Sn2F3Cl (Cmcm)

Sn2F3Cl was built from Sn2F3I (Cmcm) by replacing I by Cl.

r2SCAN: meta-GGA DFT (our DFT code), gave the structure
HSE06: hybrid DFT (VASP), at the r2SCAN geometry
PBEsol: plane-wave DFT (our DFT code), relaxed for itself
PET-MAD-S 1.6: machine-learned potential, relaxed for itself

Computing times, on virtual CPUs of a shared AMD EPYC server
Method | k-points | One run
r2SCAN (our DFT code) | 6×6×3 | 65 s on 1 CPU
PBEsol (our DFT code) | 6×6×3 | 34 s on 1 CPU
r2SCAN+SOC (our DFT code) | 6×6×3 | 65 s on 2 CPUs
DD-PBE0 (our DFT code) | 3×3×2 | 62 s on 1 CPU
HSE06 (VASP) | 4×4×2 | not given
PET-MAD-S 1.6 | n/a | under 1 s on 1 CPU
One run is the wall time to compute the 12-atom cell from scratch, at fixed geometry with those k-points, plus any analysis of its bands, orbitals and charges, which differs between methods. One run of DD-PBE0 (our DFT code) leaves out the run for its permittivity. Semilocal runs correct the energies, forces and stresses of HSE06 (VASP) for a coarse k-mesh, and a single run's time leaves them out.

A machine-learned potential finds that this structure, once disturbed, distorts and gains at least 10 meV per atom. The HSE06 k-mesh is coarse, which can put its gap about 0.05 eV off.

{"space_group": "Cmcm (No. 63)", "abc_angstrom": [4.162, 13.843, 8.774], "angles": [90, 90, 90], "sites": [["F", "4c", 0, 0.2074, 0.75], ["F", "8f", 0, 0.2914, 0.0385], ["Sn", "8f", 0, 0.1364, 0.5373], ["Cl", "4c", 0, 0.4753, 0.25]]}

Sn has 2 Cl at 3.19 and 4 F at 2.11 to 2.31 Å.

Band gap (eV): r2SCAN gives 3.27, HSE06 gives 3.86, PBEsol gives 2.90
Formation energy (eV/atom): r2SCAN gives −2.084, PBEsol gives −1.940, PET-MAD-S 1.6 gives −2.089
Volume per atom (Å³): r2SCAN gives 21.07, PBEsol gives 20.84, PET-MAD-S 1.6 gives 20.91
Harmonic-mean electron mass (m_e): r2SCAN gives 0.563, PBEsol gives 0.621
Harmonic-mean hole mass (m_e): r2SCAN gives 1.01
Mean electronic permittivity: r2SCAN gives 3.60, PBEsol gives 3.94

In r2SCAN the valence edge is mainly Cl p and Sn s. In GPAW, PBEsol gives a volume per atom of 20.40 Å³ (while in our DFT code it gives 20.84 Å³).

At 0 K, r2SCAN finds it unstable, with imaginary vibration at the zone centre (down to 59i cm⁻¹).